Relaxed structures from a DFT study of GaN (P63mc) with O on 2.08% of the N sites (9.2×10²⁰ cm⁻³); periodic array of neutral dopants, at the undoped r2SCAN lattice

They can include metastable forms, forms that only their symmetry keeps from distorting, and reference structures, such as a clean host or a free molecule. Many lattices were held, and may come from another functional.

A doped cell (48 Ga, 47 N and 1 O atoms), relaxed in r2SCAN on the undoped crystal's lattice:
96
Lattice="0 0 10.3689 0 11.0292 0 -9.5516 5.5146 0" pbc="T T T"
N -3.184 7.353 1.948
N -6.368 12.867 1.948
N -3.177 1.844 1.95
O 0 1.838 1.953
N -4.778 4.597 1.951
N -1.593 4.587 1.95
N -6.375 7.358 1.95
N 0 7.351 1.951
N -7.959 10.101 1.95
N -4.774 10.111 1.951
N -1.584 10.114 1.95
N -7.968 15.628 1.95
Ga -3.191 3.681 2.599
Ga 0 3.746 2.619
Ga -7.899 6.399 2.619
Ga -4.77 6.433 2.592
Ga -1.595 6.439 2.592
Ga -6.36 9.195 2.599
Ga -3.187 9.186 2.592
Ga 0 9.183 2.599
Ga -4.782 11.948 2.592
Ga -1.653 11.913 2.619
Ga -7.957 11.954 2.592
Ga -6.364 14.7 2.592
N -1.586 0.922 4.546
N -6.371 3.677 4.543
N -3.187 3.678 4.547
N 0 3.67 4.546
N -7.965 6.437 4.546
N -4.778 6.436 4.543
N -1.593 6.431 4.543
N -6.364 9.193 4.547
N -3.181 9.192 4.543
N 0 9.187 4.547
N -7.959 11.945 4.543
N -4.774 11.951 4.543
Ga -3.19 1.844 5.191
Ga 0 1.838 5.199
Ga -4.781 4.598 5.185
Ga -1.6 4.598 5.191
Ga 0 7.347 5.185
Ga -6.362 7.359 5.191
Ga -3.184 7.353 5.184
Ga -7.952 10.113 5.191
Ga -4.771 10.113 5.185
Ga -1.59 10.102 5.191
Ga -6.368 12.867 5.184
Ga -7.962 15.617 5.191
N -3.184 1.838 7.14
N 0 1.838 7.149
N -7.96 4.595 7.14
N -4.776 4.596 7.136
N -1.592 4.595 7.14
N -6.368 7.353 7.14
N -3.184 7.353 7.136
N 0 7.352 7.136
N -7.96 10.11 7.14
N -4.775 10.111 7.136
N -1.592 10.11 7.14
N -6.368 12.867 7.136
Ga -6.366 3.675 7.774
Ga -3.187 3.678 7.775
Ga 0 3.684 7.774
Ga -7.953 6.43 7.774
Ga -4.774 6.433 7.774
Ga -1.592 6.436 7.774
Ga -6.365 9.193 7.775
Ga -3.186 9.19 7.774
Ga 0 9.188 7.775
Ga -4.778 11.947 7.774
Ga -1.598 11.945 7.774
Ga -7.96 11.951 7.774
N -6.369 3.677 9.728
N -3.187 3.678 9.729
N 0 3.678 9.742
N -7.958 6.433 9.742
N -4.777 6.434 9.728
N -1.592 6.433 9.728
N -6.365 9.193 9.729
N -3.183 9.191 9.728
N 0 9.188 9.729
N -7.959 11.947 9.728
N -4.775 11.949 9.728
N -1.593 11.948 9.742
Ga 0 1.838 10.291
Ga -3.192 1.844 10.363
Ga -4.779 4.597 10.366
Ga -1.601 4.599 10.363
Ga 0 7.349 10.366
Ga -6.36 7.359 10.363
Ga -3.184 7.353 10.363
Ga -7.951 10.114 10.363
Ga -4.772 10.112 10.366
Ga -1.591 10.101 10.363
Ga -6.368 12.867 10.363
Ga -7.961 15.615 10.363
